Relaxed structures: SiGe

The crystal structure of SiGe was changed from Imm2 to NiAs type, wurtzite or zinc blende. The composition was held, and the atoms and the lattice relaxed within each structure's symmetry.

SiGe (Imm2), relaxed in optB86b-vdW (VASP):
{"group": "Imm2", "cell": {"a": 3.965, "b": 11.867, "c": 5.595}, "sites": [["Ge", "2b", 0, 0.5, 0.7587], ["Ge", "4d", 0, 0.3308, 0.4954], ["Si", "2a", 0, 0, 0.5086], ["Si", "4d", 0, 0.164, 0.746]]}

SiGe (P63/mmc), unstable to distortion according to a learned potential, relaxed in optB86b-vdW (VASP):
{"group": "P6_3/mmc", "cell": {"a": 3.812, "c": 5.872}, "sites": [["Ge", "2c", "1/3", "2/3", 0.25], ["Si", "2a", 0, 0, 0]]}

SiGe (P63mc), relaxed in optB86b-vdW (VASP):
{"group": "P6_3mc", "cell": {"a": 3.942, "c": 6.518}, "sites": [["Ge", "2b", "1/3", "2/3", 0.0006], ["Si", "2b", "1/3", "2/3", 0.3744]]}

SiGe (F-43m), relaxed in optB86b-vdW (VASP):
{"group": "F-43m", "cell": {"a": 5.599}, "sites": [["Ge", "4d", 0.25, 0.25, 0.75], ["Si", "4a", 0, 0, 0]]}
